Crystal record: DyTlVO4 (P4/nmm)

The starting structure is that of LiNdTiO4 (P4/nmm), with Nd replaced by Dy, Ti replaced by V, and Li replaced by Tl.

Method
VASP relaxed the atoms and the lattice in PBE+U, with PBE PAW potentials (O, V_pv, Dy_3, Tl_d), a 520 eV cutoff, Gaussian smearing of 0.05 eV, U = 3.25 eV on V d and 4×4×2 k-points along the computed cell's own vectors. r2SCAN was run once at that geometry, with no U, from the same starting spins. The spins are collinear and spin–orbit coupling is left out, so no moment has an orbital part. An atom's moment is the part within a sphere round it, so the atoms' moments needn't add up to the cell's. In a test, such moments on V to Ni lay typically 0.2 to 0.4 μB from measured ordered moments. In a test, a search of spin orders like the one below ended with antiparallel spins for three in four known antiferromagnets, and with parallel ones for seven in eight ferromagnets.

Computing times, on virtual CPUs of a shared Intel Xeon server
Method | k-points | Work | Runs | Total CPU time
PBE+U (VASP) | 4×4×2 | 1 cell of 28 atoms, relaxed | 15 | 6.8 h
r2SCAN (VASP) | 4×4×2 | 1 cell of 28 atoms, fixed geometry | 1 | 1.8 h
A total includes any relaxation, mostly from another method's geometry, and further runs for band edges, spin states, other properties or references, whose cells and meshes can differ.

A machine-learned potential finds that the relaxed structure, once disturbed, distorts and gains about 150 meV per atom or more. The atoms moved far, or the cell changed much in shape, as it relaxed. So its bonds may not be those of the starting structure. The 4f electrons of Dy are frozen in the core, as in Dy³⁺, so no computed moment includes theirs. By Hund's rules the free ion has 10 μB, from spin and orbit together, and a crystal's field can lower that. The PBE+U formation energy is against the pure elements, each relaxed by the same method but with no U on V. It includes the fitted corrections of Wang et al. (2021) that the Materials Project uses: −0.687 eV for each O and −1.700 eV for each V. In a test on known compounds, such values lay typically 0.05 eV per atom from measured enthalpies, and over 0.18 in one case of ten. It doesn't show whether the crystal is stable against other compounds.

Structure
The crystal is tetragonal (P4/nmm). Its 28-atom cell in fractional coordinates:
a, b, c = 5.845, 5.845, 12.271 Å; α, β, γ = 90°, 90°, 90°
O 0.75 0.25 0.0609
O 0.75 0.75 0.9391
O 0.75 0.25 0.3638
O 0.75 0.75 0.6362
O 0 0 0.2016
O 0.5 0 0.2016
O 0.5 0 0.7984
O 0 0 0.7984
O 0.25 0.75 0.0609
O 0.25 0.25 0.9391
O 0.25 0.75 0.3638
O 0.25 0.25 0.6362
O 0.5 0.5 0.2016
O 0 0.5 0.2016
O 0 0.5 0.7984
O 0.5 0.5 0.7984
V 0.75 0.25 0.218
V 0.75 0.75 0.782
V 0.25 0.75 0.218
V 0.25 0.25 0.782
Dy 0.75 0.25 0.8847
Dy 0.75 0.75 0.1153
Dy 0.25 0.75 0.8847
Dy 0.25 0.25 0.1153
Tl 0.5 0 0.5
Tl 0 0 0.5
Tl 0 0.5 0.5
Tl 0.5 0.5 0.5

Spin moments in μB, without the 4f electrons of Dy, in the same order of atoms:
PBE+U: −0.03 −0.03 −0.06 −0.06 0.00 0.00 0.00 0.00 0.03 0.03 0.06 0.06 0.00 0.00 0.00 0.00 1.01 1.01 −1.01 −1.01 0.00 0.00 0.00 0.00 0.00 0.00 0.00 0.00
r2SCAN: −0.03 −0.03 −0.08 −0.08 0.00 0.00 0.00 0.00 0.03 0.03 0.08 0.08 0.00 0.00 0.00 0.00 0.94 0.94 −0.94 −0.94 0.00 0.00 0.00 0.00 0.00 0.00 0.00 0.00

Results
Net spin moment of the 28-atom cell, without the 4f electrons of Dy: PBE+U gives 0.00 μB, r2SCAN gives 0.00 μB
Formation energy: PBE+U gives −2.525 eV/atom
Volume: PBE+U gives 14.97 Å³ per atom

In PBE+U the state given has antiparallel spins that cancel, and a gap at the computed k-points. Its spins started with sizes of 3 μB on V. The cell was doubled to hold this order. The crystal was first relaxed from a start with parallel spins, and two other patterns of signs were then tried at that geometry. The lower lay 37 meV per atom of V below the first state, so it was relaxed in its turn and is the one given. The first had parallel spins, with a net moment of 4.00 μB for this cell. An order that wasn't tried may lie lower. The relaxation kept the symmetry of the atoms and their starting spins. Any distortions of under 0.02 Å were then averaged out.